Relaxed structures: CoFe2O4

The amount of Ni in CoFe2O4 was varied, by putting it in place of one Fe atom in cells of 28 and 14 atoms. In each cell the atoms and the lattice relaxed.

CoFe2O4 (Fd-3m), spin-polarized, relaxed in PBE (VASP):
{"group": "Fd-3m", "origin": 2, "cell": {"a": 8.137}, "sites": [["Co", "8a", 0.125, 0.125, 0.125], ["Fe", "16d", 0, 0, 0.5], ["O", "32e", 0.0114, 0.0114, 0.7386]]}

Ni substituting for Fe in CoFe2O4 (Fd-3m), 12.5% Ni, spin-polarized, relaxed in PBE (VASP) (doubtful):
{"group": "P2/m", "cell": {"a": 5.806, "b": 5.736, "c": 8.135, "beta": 90.67}, "sites": [["Co", "2m", 0.2459, 0, 0.6222], ["Co", "2n", 0.244, 0.5, 0.8731], ["Fe", "1a", 0, 0, 0], ["Fe", "1d", 0.5, 0, 0], ["Fe", "1h", 0.5, 0.5, 0.5], ["Fe", "4o", 0.2552, 0.2477, 0.2478], ["Ni", "1f", 0, 0.5, 0.5], ["O", "2m", 0.0254, 0, 0.2387], ["O", "2m", 0.4832, 0, 0.2379], ["O", "2n", 0.0333, 0.5, 0.2539], ["O", "2n", 0.4817, 0.5, 0.2598], ["O", "4o", 0.2507, 0.2255, 0.0091], ["O", "4o", 0.2587, 0.2688, 0.4852]]}
